Relaxed structures: Ta3NbV6Si6

In Ta3NbV6Si6, one Ta atom in 6 (next to 5 Si, 2 Ta and 8 V) was replaced by Ti, Sn or W. All runs used one cell of 32 atoms, in which the atoms and the lattice relaxed.

Ta3NbV6Si6 (Amm2), relaxed in HSE12s:
{"group": "Amm2", "cell": {"a": 4.862, "b": 12.855, "c": 7.082}, "sites": [["Nb", "2b", 0.5, 0, 0.8124], ["Si", "2a", 0, 0, 0.5875], ["Si", "2b", 0.5, 0, 0.3959], ["Si", "4d", 0, 0.2003, 0.2002], ["Si", "4e", 0.5, 0.2051, 0.7997], ["Ta", "2a", 0, 0, 0.2148], ["Ta", "4d", 0, 0.1256, 0.8718], ["V", "4e", 0.5, 0.1283, 0.1211], ["V", "8f", 0.2491, 0.165, 0.5009]]}

Ti substituting for Ta (next to 5 Si, 2 Ta and 8 V) in Ta3NbV6Si6 (Amm2), 1 in 6, relaxed in r2SCAN:
{"group": "Imm2", "cell": {"a": 9.776, "b": 12.895, "c": 7.112}, "sites": [["Nb", "4c", 0.2496, 0.5, 0.7011], ["Si", "2a", 0, 0, 0.4142], ["Si", "2b", 0, 0.5, 0.9122], ["Si", "4c", 0.2494, 0, 0.6042], ["Si", "4d", 0, 0.1986, 0.7991], ["Si", "4d", 0, 0.2988, 0.2987], ["Si", "8e", 0.2498, 0.2042, 0.1984], ["Ta", "2b", 0, 0.5, 0.2874], ["Ta", "4d", 0, 0.1246, 0.1265], ["Ta", "4d", 0, 0.3742, 0.6266], ["Ti", "2a", 0, 0, 0.7848], ["V", "8e", 0.1248, 0.3348, 0.9993], ["V", "8e", 0.1251, 0.1653, 0.4991], ["V", "8e", 0.25, 0.1284, 0.8755]]}

Ti substituting for Ta (next to 5 Si, 2 Ta and 8 V) in Ta3NbV6Si6 (Amm2), 1 in 6, relaxed in PBEsol:
{"group": "Imm2", "cell": {"a": 9.734, "b": 12.837, "c": 7.081}, "sites": [["Nb", "4c", 0.2495, 0.5, 0.2977], ["Si", "2a", 0, 0, 0.5848], ["Si", "2b", 0, 0.5, 0.0875], ["Si", "4c", 0.2493, 0, 0.3956], ["Si", "4d", 0, 0.1985, 0.2011], ["Si", "4d", 0, 0.2986, 0.7016], ["Si", "8e", 0.2497, 0.2039, 0.8021], ["Ta", "2b", 0, 0.5, 0.7118], ["Ta", "4d", 0, 0.1238, 0.8736], ["Ta", "4d", 0, 0.3746, 0.3736], ["Ti", "2a", 0, 0, 0.2141], ["V", "8e", 0.1249, 0.3348, 0.0008], ["V", "8e", 0.1252, 0.1653, 0.5008], ["V", "8e", 0.2499, 0.3717, 0.625]]}

Ti substituting for Ta (next to 5 Si, 2 Ta and 8 V) in Ta3NbV6Si6 (Amm2), 1 in 6, relaxed in HSE06:
{"group": "Imm2", "cell": {"a": 9.741, "b": 12.856, "c": 7.09}, "sites": [["Nb", "4c", 0.2494, 0.5, 0.3066], ["Si", "2a", 0, 0, 0.5856], ["Si", "2b", 0, 0.5, 0.0874], ["Si", "4c", 0.2491, 0, 0.395], ["Si", "4d", 0, 0.1981, 0.2011], ["Si", "4d", 0, 0.2992, 0.7009], ["Si", "8e", 0.2499, 0.2047, 0.8004], ["Ta", "2b", 0, 0.5, 0.7128], ["Ta", "4d", 0, 0.1249, 0.8732], ["Ta", "4d", 0, 0.374, 0.3726], ["Ti", "2a", 0, 0, 0.2163], ["V", "8e", 0.1247, 0.3349, 0.001], ["V", "8e", 0.1249, 0.1651, 0.5013], ["V", "8e", 0.2496, 0.1283, 0.122]]}

Ti substituting for Ta (next to 5 Si, 2 Ta and 8 V) in Ta3NbV6Si6 (Amm2), 1 in 6, relaxed in HSE12s:
{"group": "Imm2", "cell": {"a": 9.719, "b": 12.831, "c": 7.085}, "sites": [["Nb", "4c", 0.2493, 0.5, 0.6895], ["Si", "2a", 0, 0, 0.4134], ["Si", "2b", 0, 0.5, 0.9121], ["Si", "4c", 0.2491, 0, 0.6049], ["Si", "4d", 0, 0.1976, 0.799], ["Si", "4d", 0, 0.2996, 0.2994], ["Si", "8e", 0.25, 0.2054, 0.2007], ["Ta", "2b", 0, 0.5, 0.285], ["Ta", "4d", 0, 0.1256, 0.1275], ["Ta", "4d", 0, 0.3734, 0.6284], ["Ti", "2a", 0, 0, 0.781], ["V", "8e", 0.1242, 0.335, 0.9986], ["V", "8e", 0.1245, 0.165, 0.4983], ["V", "8e", 0.2495, 0.1278, 0.8801]]}

Sn substituting for Ta (next to 5 Si, 2 Ta and 8 V) in Ta3NbV6Si6 (Amm2), 1 in 6, relaxed in r2SCAN:
{"group": "Imm2", "cell": {"a": 9.812, "b": 12.844, "c": 7.215}, "sites": [["Nb", "4c", 0.2494, 0, 0.752], ["Si", "2a", 0, 0, 0.601], ["Si", "2b", 0, 0.5, 0.0885], ["Si", "4c", 0.2404, 0.5, 0.8899], ["Si", "4d", 0, 0.2077, 0.2061], ["Si", "4d", 0, 0.2977, 0.7015], ["Si", "8e", 0.2495, 0.2003, 0.8054], ["Sn", "2a", 0, 0, 0.2119], ["Ta", "2b", 0, 0.5, 0.7202], ["Ta", "4d", 0, 0.1243, 0.8816], ["Ta", "4d", 0, 0.3831, 0.3821], ["V", "8e", 0.1254, 0.3341, 0.9997], ["V", "8e", 0.1263, 0.1654, 0.5017], ["V", "8e", 0.2477, 0.1322, 0.1311]]}

Sn substituting for Ta (next to 5 Si, 2 Ta and 8 V) in Ta3NbV6Si6 (Amm2), 1 in 6, relaxed in PBEsol:
{"group": "Imm2", "cell": {"a": 9.776, "b": 12.786, "c": 7.183}, "sites": [["Nb", "4c", 0.2489, 0, 0.2457], ["Si", "2a", 0, 0, 0.4002], ["Si", "2b", 0, 0.5, 0.9113], ["Si", "4c", 0.2408, 0.5, 0.1089], ["Si", "4d", 0, 0.2078, 0.7938], ["Si", "4d", 0, 0.2981, 0.2985], ["Si", "8e", 0.2498, 0.2007, 0.1946], ["Sn", "2a", 0, 0, 0.791], ["Ta", "2b", 0, 0.5, 0.279], ["Ta", "4d", 0, 0.1247, 0.12], ["Ta", "4d", 0, 0.3833, 0.618], ["V", "8e", 0.1252, 0.334, 0.0001], ["V", "8e", 0.1262, 0.1656, 0.4977], ["V", "8e", 0.2483, 0.1313, 0.8698]]}

Sn substituting for Ta (next to 5 Si, 2 Ta and 8 V) in Ta3NbV6Si6 (Amm2), 1 in 6, relaxed in HSE06:
{"group": "Imm2", "cell": {"a": 9.763, "b": 12.807, "c": 7.216}, "sites": [["Nb", "4c", 0.2497, 0, 0.7439], ["Si", "2a", 0, 0, 0.5974], ["Si", "2b", 0, 0.5, 0.0885], ["Si", "4c", 0.2416, 0.5, 0.8857], ["Si", "4d", 0, 0.2077, 0.2051], ["Si", "4d", 0, 0.2965, 0.7031], ["Si", "8e", 0.2486, 0.1981, 0.8072], ["Sn", "2a", 0, 0, 0.2114], ["Ta", "2b", 0, 0.5, 0.7193], ["Ta", "4d", 0, 0.12, 0.8837], ["Ta", "4d", 0, 0.3846, 0.3844], ["V", "8e", 0.1266, 0.3339, 0.0003], ["V", "8e", 0.1275, 0.166, 0.5007], ["V", "8e", 0.2487, 0.1349, 0.1346]]}

Sn substituting for Ta (next to 5 Si, 2 Ta and 8 V) in Ta3NbV6Si6 (Amm2), 1 in 6, relaxed in HSE12s:
{"group": "Imm2", "cell": {"a": 9.734, "b": 12.783, "c": 7.216}, "sites": [["Nb", "4c", 0.2498, 0, 0.258], ["Si", "2a", 0, 0, 0.4024], ["Si", "2b", 0, 0.5, 0.9118], ["Si", "4c", 0.2415, 0.5, 0.1146], ["Si", "4d", 0, 0.2078, 0.795], ["Si", "4d", 0, 0.2964, 0.2972], ["Si", "8e", 0.2485, 0.1978, 0.193], ["Sn", "2a", 0, 0, 0.7859], ["Ta", "2b", 0, 0.5, 0.2796], ["Ta", "4d", 0, 0.1194, 0.1148], ["Ta", "4d", 0, 0.3847, 0.6153], ["V", "8e", 0.1269, 0.3338, 0.9996], ["V", "8e", 0.1278, 0.1658, 0.4998], ["V", "8e", 0.2484, 0.1351, 0.8653]]}

W substituting for Ta (next to 5 Si, 2 Ta and 8 V) in Ta3NbV6Si6 (Amm2), 1 in 6, relaxed in r2SCAN:
{"group": "Imm2", "cell": {"a": 9.781, "b": 12.663, "c": 7.236}, "sites": [["Nb", "4c", 0.2486, 0.5, 0.246], ["Si", "2a", 0, 0, 0.5892], ["Si", "2b", 0, 0.5, 0.0895], ["Si", "4c", 0.2463, 0, 0.383], ["Si", "4d", 0, 0.2018, 0.2055], ["Si", "4d", 0, 0.2955, 0.7049], ["Si", "8e", 0.2496, 0.2001, 0.8054], ["Ta", "2b", 0, 0.5, 0.7217], ["Ta", "4d", 0, 0.1154, 0.8877], ["Ta", "4d", 0, 0.3812, 0.3838], ["V", "8e", 0.1267, 0.1657, 0.5011], ["V", "8e", 0.127, 0.3338, 0.0006], ["V", "8e", 0.2499, 0.1317, 0.1296], ["W", "2a", 0, 0, 0.2311]]}

W substituting for Ta (next to 5 Si, 2 Ta and 8 V) in Ta3NbV6Si6 (Amm2), 1 in 6, relaxed in PBEsol:
{"group": "Imm2", "cell": {"a": 9.749, "b": 12.606, "c": 7.2}, "sites": [["Nb", "4c", 0.2484, 0.5, 0.7521], ["Si", "2a", 0, 0, 0.4104], ["Si", "2b", 0, 0.5, 0.9107], ["Si", "4c", 0.2468, 0, 0.6161], ["Si", "4d", 0, 0.2017, 0.7945], ["Si", "4d", 0, 0.2955, 0.295], ["Si", "8e", 0.2495, 0.2006, 0.1949], ["Ta", "2b", 0, 0.5, 0.2788], ["Ta", "4d", 0, 0.1154, 0.1126], ["Ta", "4d", 0, 0.381, 0.6167], ["V", "8e", 0.1266, 0.1655, 0.4989], ["V", "8e", 0.1268, 0.3339, 0.9992], ["V", "8e", 0.2498, 0.1308, 0.8713], ["W", "2a", 0, 0, 0.7687]]}

W substituting for Ta (next to 5 Si, 2 Ta and 8 V) in Ta3NbV6Si6 (Amm2), 1 in 6, relaxed in HSE06:
{"group": "Imm2", "cell": {"a": 9.729, "b": 12.634, "c": 7.232}, "sites": [["Nb", "4c", 0.249, 0.5, 0.7583], ["Si", "2a", 0, 0, 0.411], ["Si", "2b", 0, 0.5, 0.9104], ["Si", "4c", 0.2456, 0, 0.6194], ["Si", "4d", 0, 0.2022, 0.7943], ["Si", "4d", 0, 0.2954, 0.2952], ["Si", "8e", 0.2498, 0.1989, 0.1934], ["Ta", "2b", 0, 0.5, 0.2785], ["Ta", "4d", 0, 0.1142, 0.1107], ["Ta", "4d", 0, 0.3829, 0.6146], ["V", "8e", 0.1273, 0.1659, 0.499], ["V", "8e", 0.1277, 0.3337, 0.9997], ["V", "8e", 0.2498, 0.3669, 0.3688], ["W", "2a", 0, 0, 0.7711]]}

W substituting for Ta (next to 5 Si, 2 Ta and 8 V) in Ta3NbV6Si6 (Amm2), 1 in 6, relaxed in HSE12s:
{"group": "Imm2", "cell": {"a": 9.693, "b": 12.618, "c": 7.23}, "sites": [["Nb", "4c", 0.2494, 0.5, 0.7596], ["Si", "2a", 0, 0, 0.412], ["Si", "2b", 0, 0.5, 0.9104], ["Si", "4c", 0.2454, 0, 0.6191], ["Si", "4d", 0, 0.2022, 0.7947], ["Si", "4d", 0, 0.2954, 0.2954], ["Si", "8e", 0.2499, 0.1984, 0.1931], ["Ta", "2b", 0, 0.5, 0.2769], ["Ta", "4d", 0, 0.1143, 0.1111], ["Ta", "4d", 0, 0.3833, 0.6142], ["V", "8e", 0.1275, 0.1663, 0.4993], ["V", "8e", 0.1279, 0.3336, 0.9998], ["V", "8e", 0.2496, 0.3665, 0.3679], ["W", "2a", 0, 0, 0.772]]}
